Crystal record: NbCo2Si (Fm-3m)

NbCo2Si was derived from NbCo2Sn (Fm-3m) by replacing Sn by Si.

We optimised the atoms and lattice with plane-wave r2SCAN in VASP, keeping the symmetry. We then ran the hybrid HSE06 (VASP) on the result. For comparison we relaxed it with PBEsol (VASP).

Computing times, on virtual CPUs of a shared AMD EPYC server
Method | k-points | One run
r2SCAN (VASP) | 10×10×10 | not given
PBEsol (VASP) | 10×10×10 | not given
rMGGAC (VASP) | 10×10×10 | not given
SCAN (VASP) | 10×10×10 | not given
HSE06 (VASP) | 8×8×8 | not given
RPA@PBEsol (VASP) | n/a | not given
PBEsol+DMFT (w2dynamics) | 18×18×18 | 13 min on 8 CPUs
One run is the wall time to compute the 4-atom cell from scratch, at fixed geometry with those k-points, plus any analysis of its bands, orbitals and charges, which differs between methods. HSE06 (VASP) takes its exact exchange from every second k-point along each axis. The RPA's time for a cell covers about twenty starts of its program, on the primitive cell and several k-meshes, which count as one run. DMFT's k-points and times are for primitive cells, which can have fewer atoms, and one run covers its bands and all the iterations of its loop.

A machine-learned potential finds that this structure, once disturbed, distorts and gains at least 91 meV per atom. r2SCAN tends to overstate a metal's moments. Optical values are for the mean permittivity over polarisations, from direct transitions, broadened by 0.1 eV or more, and lack excitons, local fields and phonons. They have a k-mesh of their own (18×18×18), which can leave them a few per cent off. Free electrons have Gaussian fillings of 0.2 eV here, and an assumed damping of 0.1 eV. In tests on known metals, the reflectance of orange or red light was typically 5 points off, but up to 30 in coloured ones such as copper and gold. In tests on known crystals, the index and extinction at 193 nm were typically 0.1 off, and at times 0.6. HSE06 tends to make a metal's bands too wide and its moments too large, so a GGA is often nearer to measurement. Bulk NbCo2Si was computed with parallel spins. At its relaxed geometry under PBEsol, the lower of two antiparallel starts ends about 35 meV per magnetic atom higher, and no other order was tried. That test may not hold for r2SCAN, which finds much larger moments.

{"space_group": "Fm-3m (No. 225)", "abc_angstrom": [5.855, 5.855, 5.855], "angles": [90, 90, 90], "sites": [["Co", "8c", 0.25, 0.25, 0.25], ["Nb", "4a", 0, 0, 0], ["Si", "4b", 0, 0, 0.5]]}

At 0 K, PBEsol finds no imaginary vibration at the zone centre, though the machine-learned potential MACE-MPA-0 finds it unstable against strain. The RPA's numerical error is about 5 meV per atom in a crystal with a clear gap and 15 in one without (40 in a magnetic metal), or at times three times that, so it doesn't resolve smaller differences. Its formation energies count from magnetic elements whose own energies can be 0.1 to 0.2 eV per atom off. In RPA@PBEsol (VASP), at the r2SCAN geometry and so with some strain energy, this crystal's formation energy from the elements is −0.282 eV/atom.

Formation energy (eV/atom): r2SCAN gives −0.390, PBEsol gives −0.419
Spin moment per atom (μB): r2SCAN gives 0.73, HSE06 gives 0.75, PBEsol gives 0.41
Volume per atom (Å³): r2SCAN gives 12.55, PBEsol gives 12.21
Reflectance at 589 nm (%): r2SCAN gives 46.4, PBEsol gives 53.5
Refractive index at 589 nm: r2SCAN gives 5.13, PBEsol gives 5.01
Extinction coefficient at 193 nm: r2SCAN gives 2.36, PBEsol gives 2.45

It has no band gap in r2SCAN, and the states at the Fermi level are mainly Nb d and Co d. It has none in HSE06 either. Dynamical mean-field theory (PBEsol+DMFT in w2dynamics; U = 7.3 eV and J = 0.88 eV on Co d; U = 3 eV and J = 0.48 eV on Nb d) describes the paramagnet at 600 K. Such results depend on U and J. The paramagnet is a metal whose quasiparticles are damped, so its mass enhancement is rough. It has a mass enhancement of 1.8 and no large unscreened d moment.